Relaxed structures: Y2GeAs

Films of Y2GeAs with (001) faces were cut to different thicknesses. Each has the bulk's composition, and bare surfaces. Indices refer to the conventional cell of the ordered crystal (Cmcm). The in-plane lattice was held at the bulk's, and all atoms relaxed.

Y2GeAs (Cmcm), relaxed in PBEsol (GPAW):
{"group": "Cmcm", "cell": {"a": 4.173, "b": 22.253, "c": 3.967}, "sites": [["As", "4c", 0, 0.1881, 0.75], ["Ge", "4c", 0, 0.4582, 0.75], ["Y", "4c", 0, 0.0646, 0.75], ["Y", "4c", 0, 0.315, 0.75]]}

The (001) surface of Y2GeAs (Cmcm), 4.0 Å film, relaxed in r2SCAN (VASP):
8
Lattice="11.4638 0.0104 0 -0.7751 4.1334 0 0 0 14.9836" pbc="T T F"
As 4.19 0.786 6.337
Y 1.304 0.244 6.46
Ge 10.156 1.905 6.58
Y 7.055 1.323 6.916
Y 3.634 2.821 8.067
Ge 0.533 2.239 8.404
Y 9.385 3.899 8.524
As 6.499 3.358 8.647

The (001) surface of Y2GeAs (Cmcm), 4.0 Å film, relaxed in PBEsol (GPAW):
8
Lattice="11.3204 -0.0001 0 -0.7692 4.1017 0 0 0 14.9836" pbc="T T F"
As 4.143 0.777 6.343
Y 1.313 0.246 6.458
Ge 10.015 1.878 6.599
Y 6.958 1.305 6.91
Y 3.593 2.797 8.074
Ge 0.536 2.224 8.385
Y 9.239 3.855 8.525
As 6.408 3.325 8.64

The (001) surface of Y2GeAs (Cmcm), 6.0 Å film, relaxed in r2SCAN (VASP):
12
Lattice="11.4638 0.0104 0 -0.7751 4.1334 0 0 0 16.9672" pbc="T T F"
Y 1.382 0.259 6.374
As 4.144 0.777 6.407
Ge 10.422 1.954 6.434
Y 6.833 1.281 6.634
Ge 0.493 2.232 8.484
Y 3.627 2.82 8.484
As 6.509 3.36 8.484
Y 9.289 3.881 8.484
Y 6.833 1.281 10.333
Ge 10.422 1.954 10.533
Y 1.382 0.259 10.593
As 4.144 0.777 10.56

The (001) surface of Y2GeAs (Cmcm), 6.0 Å film, relaxed in PBEsol (GPAW):
12
Lattice="11.3204 -0.0001 0 -0.7692 4.1017 0 0 0 16.9672" pbc="T T F"
Y 1.371 0.257 6.392
As 4.105 0.77 6.427
Ge 10.254 1.923 6.449
Y 6.79 1.273 6.655
Ge 0.48 2.213 8.484
Y 3.579 2.794 8.484
As 6.4 3.323 8.484
Y 9.147 3.838 8.484
Y 6.79 1.273 10.312
As 4.105 0.77 10.54
Ge 10.254 1.923 10.518
Y 1.371 0.257 10.576

The (001) surface of Y2GeAs (Cmcm), 7.9 Å film, relaxed in r2SCAN (VASP):
16
Lattice="11.4638 0.0104 0 -0.7751 4.1334 0 0 0 18.9508" pbc="T T F"
As 4.234 0.794 6.33
Y 1.42 0.266 6.358
Ge 10.399 1.95 6.426
Y 6.916 1.297 6.737
Y 3.653 2.824 8.265
Ge 0.61 2.254 8.362
Y 9.317 3.887 8.423
As 6.54 3.366 8.519
As 4.149 0.778 10.432
Y 1.371 0.257 10.528
Ge 10.078 1.89 10.589
Y 7.036 1.319 10.686
Y 3.772 2.847 12.214
Ge 0.29 2.194 12.525
As 6.455 3.35 12.62
Y 9.269 3.878 12.593

The (001) surface of Y2GeAs (Cmcm), 7.9 Å film, relaxed in PBEsol (GPAW):
16
Lattice="11.3204 -0.0001 0 -0.7692 4.1017 0 0 0 18.9508" pbc="T T F"
Y 1.385 0.26 6.415
As 4.144 0.777 6.378
Ge 10.227 1.918 6.448
Y 6.827 1.28 6.774
Y 3.599 2.798 8.309
Ge 0.52 2.221 8.428
Y 9.152 3.839 8.445
As 6.421 3.327 8.547
As 4.13 0.774 10.404
Y 1.4 0.262 10.506
Ge 10.031 1.881 10.523
Y 6.952 1.304 10.641
Y 3.724 2.821 12.177
Ge 0.324 2.184 12.502
Y 9.167 3.842 12.536
As 6.407 3.324 12.573
